Tetragonal Cu3NiO4 from first principles

Cu3NiO4 was derived from SnO (P4/nmm) by replacing 25% of the Sn by Cu in an ordered pattern, then replacing Cu by Ni, then replacing Sn by Cu.

Method
r2SCAN+rVV10: meta-GGA DFT (VASP), gave the structure
rev-vdW-DF2: plane-wave DFT (VASP), relaxed for itself

Computing times, on virtual CPUs of a shared Intel Xeon server
Method | k-points | One run
r2SCAN+rVV10 (VASP) | 8×8×8 | 3.8 min on 6 CPUs
rev-vdW-DF2 (VASP) | 8×8×8 | 2 min on 4 CPUs
SCAN (VASP) | 8×8×8 | 6.8 min on 2 CPUs
MS-PBEl (VASP) | 8×8×8 | 6.4 min on 2 CPUs
One run is the wall time to compute the 8-atom cell from scratch, at fixed geometry with those k-points, plus any analysis of its bands, orbitals and charges, which differs between methods.

The cell's proportions changed by 55% as it relaxed. A machine-learned potential finds that this structure, once disturbed, distorts and gains at least 122 meV per atom. The properties listed below are for a state with no moment on Ni. Optical values are for the mean permittivity over polarisations, from direct transitions, broadened by 0.1 eV or more, and lack excitons, local fields and phonons. They have a k-mesh of their own (12×12×12), which can leave them a few per cent off. Free electrons have Gaussian fillings of 0.2 eV here, and an assumed damping of 0.1 eV. In tests on known metals, the reflectance of orange or red light was typically 5 points off, but up to 30 in coloured ones such as copper and gold. In tests on known crystals, the index and extinction at 193 nm were typically 0.1 off, and at times 0.6. The density of states is a broadened average over interpolated bands, and can be 20% or more from the value at the Fermi level itself.

Structure
The crystal is tetragonal (I4mm). Its primitive cell in extended XYZ format, in Å:
8
Lattice="-3.7674 3.7674 0 -3.7674 -3.7674 0 3.7674 0 3.0941" pbc="T T T"
O -3.726 0 3.084
O -0.041 0 3.084
O -1.884 1.843 3.084
O -1.884 -1.843 3.084
Ni -5.651 0 0.224
Cu -1.884 0 0.565
Cu 0 1.884 2.719
Cu 0 -1.884 2.719

Properties
Property | Method and value
Formation energy (eV/atom) | r2SCAN+rVV10 gives −0.642, rev-vdW-DF2 gives −0.587
Volume per atom (Å³) | r2SCAN+rVV10 gives 10.98, rev-vdW-DF2 gives 11.38
Reflectance at 589 nm (%) | r2SCAN+rVV10 gives 34.8, rev-vdW-DF2 gives 41.9
Refractive index at 589 nm | r2SCAN+rVV10 gives 1.84, rev-vdW-DF2 gives 1.68
Extinction coefficient at 193 nm | r2SCAN+rVV10 gives 1.61, rev-vdW-DF2 gives 1.50
Density of states at E_F (states/eV per atom) | r2SCAN+rVV10 gives 0.51, rev-vdW-DF2 gives 0.54

It has no band gap in r2SCAN+rVV10, and the states at the Fermi level are mainly Cu d, O p and Ni d. The hybrid HSE06 in the program VASP has no result, as it failed a test of convergence.